Computed properties of Pd4In3Sb (Cmmm)

Pd4In3Sb was modelled from Au4Sn3Sb (I4/mmm) by replacing Sn by In, then rearranging the In and Sb atoms into a pattern of space group Cmmm, then replacing Au by Pd.

Method
VASP relaxed the cell in r2SCAN, with PBE PAW potentials (Pd, In_d, Sb), a 500 eV cutoff, Gaussian smearing of 0.1 eV. A copy was also relaxed with PBEsol (VASP) and the machine-learned potential PET-OMat-S.

Computing times, on virtual CPUs of a shared AMD EPYC server
Method | k-points | One run
r2SCAN (VASP) | 7×7×9 | 4.1 min on 12 CPUs
PBEsol (VASP) | 7×7×9 | 2.9 min on 2 CPUs
PET-OMat-S | n/a | under 1 s on 1 CPU
One run is the wall time to compute the 8-atom cell from scratch, at fixed geometry with those k-points, plus any analysis of its bands, orbitals and charges, which differs between methods.

The cell's proportions changed by 31% as it relaxed. A machine-learned potential finds that this structure, once disturbed, distorts and gains at least 76 meV per atom. In a related crystal, the density of states at E_F still moved on a denser k-mesh. The density of states is a broadened average over interpolated bands, and can be 20% or more from the value at the Fermi level itself.

Structure
{"space_group": "Cmmm (No. 65)", "abc_angstrom": [6.101, 11.382, 4.555], "angles": [90, 90, 90], "sites": [["In", "4e", 0.25, 0.25, 0], ["In", "2c", 0, 0.5, 0.5], ["Sb", "2d", 0, 0, 0.5], ["Pd", "4j", 0, 0.2434, 0.5], ["Pd", "4g", 0.2495, 0, 0]]}

Stability
At 0 K, PET-OMat-S finds it unstable, with imaginary vibration at the zone centre (down to 80i cm⁻¹).

Properties
Formation energy (eV/atom): r2SCAN gives −0.318, PBEsol gives −0.279, PET-OMat-S gives −0.293
Volume per atom (Å³): r2SCAN gives 19.77, PBEsol gives 19.18, PET-OMat-S gives 20.17
Density of states at E_F (states/eV per atom): r2SCAN gives 0.44, PBEsol gives 0.46

It has no band gap in r2SCAN.